Relaxed structures: Li2TaNbO6

Biaxial strain was applied to Li2TaNbO6 in the (100) plane. Positive strain is tensile. Indices refer to the conventional cell of the ordered crystal (C2). The atoms and the rest of the lattice relaxed, so that the only stress is the imposed one.

Li2TaNbO6 (C2), unstable to distortion according to a learned potential, relaxed in r2SCAN (VASP):
{"group": "C2", "cell": {"a": 5.05, "b": 9.625, "c": 5.037, "beta": 102.43}, "sites": [["Li", "2b", 0, 0.3384, 0.5], ["Li", "2b", 0, 0.6593, 0.5], ["Nb", "2a", 0, 0.1573, 0], ["O", "4c", 0.1996, 0.0003, 0.2066], ["O", "4c", 0.2454, 0.2068, 0.7641], ["O", "4c", 0.2456, 0.7938, 0.7623], ["Ta", "2a", 0, 0.8433, 0]]}

Li2TaNbO6 (C2), -1% biaxial strain in the (100) plane, relaxed in r2SCAN (VASP):
{"group": "C2", "cell": {"a": 5.067, "b": 9.532, "c": 4.989, "beta": 102.99}, "sites": [["Li", "2b", 0, 0.3418, 0.5], ["Li", "2b", 0, 0.6562, 0.5], ["Nb", "2a", 0, 0.1582, 0], ["O", "4c", 0.2018, 0.0002, 0.2105], ["O", "4c", 0.2458, 0.205, 0.7625], ["O", "4c", 0.246, 0.7956, 0.7609], ["Ta", "2a", 0, 0.8424, 0]]}

Li2TaNbO6 (C2), +1% biaxial strain in the (100) plane, relaxed in r2SCAN (VASP):
{"group": "C2", "cell": {"a": 5.034, "b": 9.724, "c": 5.089, "beta": 101.62}, "sites": [["Li", "2b", 0, 0.3334, 0.5], ["Li", "2b", 0, 0.6651, 0.5], ["Nb", "2a", 0, 0.1561, 0], ["O", "4c", 0.1962, 0.0001, 0.2021], ["O", "4c", 0.2453, 0.2087, 0.7661], ["O", "4c", 0.2454, 0.7918, 0.7639], ["Ta", "2a", 0, 0.8441, 0]]}

Li2TaNbO6 (C2), +2% biaxial strain in the (100) plane, relaxed in r2SCAN (VASP):
{"group": "C2", "cell": {"a": 5.019, "b": 9.82, "c": 5.14, "beta": 100.98}, "sites": [["Li", "2b", 0, 0.3297, 0.5], ["Li", "2b", 0, 0.6688, 0.5], ["Nb", "2a", 0, 0.1552, 0], ["O", "4c", 0.1937, 0.0001, 0.1981], ["O", "4c", 0.245, 0.2103, 0.768], ["O", "4c", 0.2451, 0.7902, 0.7655], ["Ta", "2a", 0, 0.8449, 0]]}

Li2TaNbO6 (C2), +2% biaxial strain in the (100) plane, relaxed in PBEsol (VASP):
{"group": "C2", "cell": {"a": 5.011, "b": 9.787, "c": 5.146, "beta": 101.02}, "sites": [["Li", "2b", 0, 0.3304, 0.5], ["Li", "2b", 0, 0.6686, 0.5], ["Nb", "2a", 0, 0.1553, 0], ["O", "4c", 0.1939, 0.0003, 0.1982], ["O", "4c", 0.2451, 0.2102, 0.7682], ["O", "4c", 0.2455, 0.7901, 0.7658], ["Ta", "2a", 0, 0.8447, 0]]}

Li2TaNbO6 (C2), +2% biaxial strain in the (100) plane, other dimensions held, relaxed in r2SCAN (VASP):
{"group": "C2", "cell": {"a": 5.054, "b": 9.82, "c": 5.14, "beta": 102.57}, "sites": [["Li", "2b", 0, 0.3327, 0.5], ["Li", "2b", 0, 0.6668, 0.5], ["Nb", "2a", 0, 0.1559, 0], ["O", "4c", 0.1966, 0.9999, 0.2007], ["O", "4c", 0.2396, 0.2103, 0.7675], ["O", "4c", 0.2398, 0.7901, 0.7653], ["Ta", "2a", 0, 0.8441, 0]]}

Li2TaNbO6 (C2), +2% biaxial strain in the (100) plane, other dimensions held, relaxed in PBEsol (VASP):
{"group": "C2", "cell": {"a": 5.044, "b": 9.787, "c": 5.146, "beta": 102.65}, "sites": [["Li", "2b", 0, 0.3337, 0.5], ["Li", "2b", 0, 0.6652, 0.5], ["Nb", "2a", 0, 0.1561, 0], ["O", "4c", 0.1972, 0.0002, 0.2007], ["O", "4c", 0.2395, 0.2102, 0.7676], ["O", "4c", 0.24, 0.7901, 0.7654], ["Ta", "2a", 0, 0.844, 0]]}
